K2NaNb3Se9 (P3m1)

K2NaNb3Se9 was derived from KNbO3 (R3m) by replacing 33.3% of the K by Na in an ordered pattern, then replacing O by Se.

How was it computed?
PBE: plane-wave DFT (Quantum ESPRESSO), gave the structure
PBEsol0: hybrid DFT (VASP), at the PBE geometry
MACE-MPA-0+D3(BJ): machine-learned potential, relaxed for itself
rSCAN: meta-GGA DFT (VASP), at the PBE geometry

Computing times, on virtual CPUs of a shared server
Method | k-points | One run
PBE (Quantum ESPRESSO) | 4×4×3 | 7.4 min on 8 CPUs
rSCAN (VASP) | 4×4×3 | not given
PBEsol0 (VASP) | 2×2×2 | not given
MACE-MPA-0+D3(BJ) | n/a | under 1 s on 1 CPU
One run is the wall time to compute the 15-atom cell from scratch, at fixed geometry with those k-points, plus any analysis of its bands, orbitals and charges, which differs between methods.

A machine-learned potential finds that this structure, once disturbed, distorts and gains at least 59 meV per atom. The PBEsol0 k-mesh misses a band edge, which was reached by a step of 0.24 eV along the PBE bands.

Where are the atoms?
The crystal is trigonal, P3m1 (No. 156), with a = 7.240 Å, c = 9.171 Å. Its sites are Se 3d (0.1736, 0.3473, 0.633), 3d (0.3178, 0.1589, 0.296), 3d (0.5072, 0.0143, 0.965); Na 1a (0, 0, 0.000); K 1c (2/3, 1/3, 0.634), 1b (1/3, 2/3, 0.300); Nb 1a (0, 0, 0.524), 1c (2/3, 1/3, 0.186), 1b (1/3, 2/3, 0.856).

What is known of its stability?
At 0 K, MACE-MPA-0+D3(BJ) finds it unstable, with imaginary vibration at the zone centre (down to 58i cm⁻¹).

What does the calculation predict?
Property | Method and value
Band gap (eV) | PBE gives 0.17, PBEsol0 gives 1.39, rSCAN gives 0.30
Formation energy (eV/atom) | PBE gives −0.749, MACE-MPA-0+D3(BJ) gives −0.738
Volume per atom (Å³) | PBE gives 27.76, MACE-MPA-0+D3(BJ) gives 26.35